Crystal record: Ga2AlInSe2S2 (P3m1)

This crystal was modelled from GaAlSeS (P3m1) by making a 1 + 1 superlattice of Al and In (0001) planes (on the ordered crystal's own axes).

Method
HSE06+D3: hybrid DFT (VASP), gave the structure
r2SCAN+D3(BJ): meta-GGA DFT (VASP), relaxed for itself
SevenNet-0+D3(BJ): machine-learned potential, relaxed for itself

Computing times, on virtual CPUs of a shared Intel Xeon server
Method | k-points | One run
HSE06+D3 (VASP) | 4×4×1 | 3.5 min on 2 CPUs
r2SCAN+D3(BJ) (VASP) | 7×7×2 | 2.7 min on 1 CPU
MGGAC (VASP) | 7×7×2 | 4 min on 1 CPU
TPSS (VASP) | 7×7×2 | 4 min on 1 CPU
r2SCANh (VASP) | 4×4×1 | 2.1 min on 2 CPUs
SevenNet-0+D3(BJ) | n/a | under 1 s on 1 CPU
One run is the wall time to compute the 8-atom cell from scratch, at fixed geometry with those k-points, plus any analysis of its bands, orbitals and charges, which differs between methods. Semilocal runs correct the energies, forces and stresses of HSE06+D3 (VASP) for a coarse k-mesh, and a single run's time leaves them out.

The formation energy's elemental references include the S8 molecule. HSE06+D3 (VASP): In tests on layered crystals, this functional mostly had a layer's own lattice within 1%, but put the layers 2 to 3% too far apart. The HSE06+D3 k-mesh is coarse, which can put its gap about 0.05 eV off.

Structure
data_Ga2AlInSe2S2
_symmetry_space_group_name_H-M 'P3m1'
_symmetry_Int_Tables_number 156
_cell_length_a 3.745
_cell_length_b 3.745
_cell_length_c 16.366
_cell_angle_alpha 90
_cell_angle_beta 90
_cell_angle_gamma 120
loop_
_atom_site_label
_atom_site_fract_x
_atom_site_fract_y
_atom_site_fract_z
In1 0 0 0.1462
Al1 0 0 0.6476
S1 0.6667 0.3333 0.221
S2 0.6667 0.3333 0.7051
Ga1 0 0 0.4957
Ga2 0 0 0.9859
Se1 0.3333 0.6667 0.4245
Se2 0.3333 0.6667 0.9146

Properties
Property | Method and value
Band gap (eV) | HSE06+D3 gives 2.14, r2SCAN+D3(BJ) gives 1.59
Formation energy (eV/atom) | r2SCAN+D3(BJ) gives −0.768, SevenNet-0+D3(BJ) gives −0.654
Volume per atom (Å³) | HSE06+D3 gives 24.84, r2SCAN+D3(BJ) gives 24.25, SevenNet-0+D3(BJ) gives 23.96
Bulk modulus (GPa) | SevenNet-0+D3(BJ) gives 27

In HSE06+D3 the gap is direct in this ordered cell; the valence edge is mainly Se p and S p. Rev-vdW-DF2 in the program VASP disagrees on the band gap, giving 0.92 eV. All-electron LDA in the program FLEUR disagrees on the band gap, giving 1.04 eV.

Stability
At 0 K, SevenNet-0+D3(BJ) finds no imaginary vibration in a supercell of 32 atoms.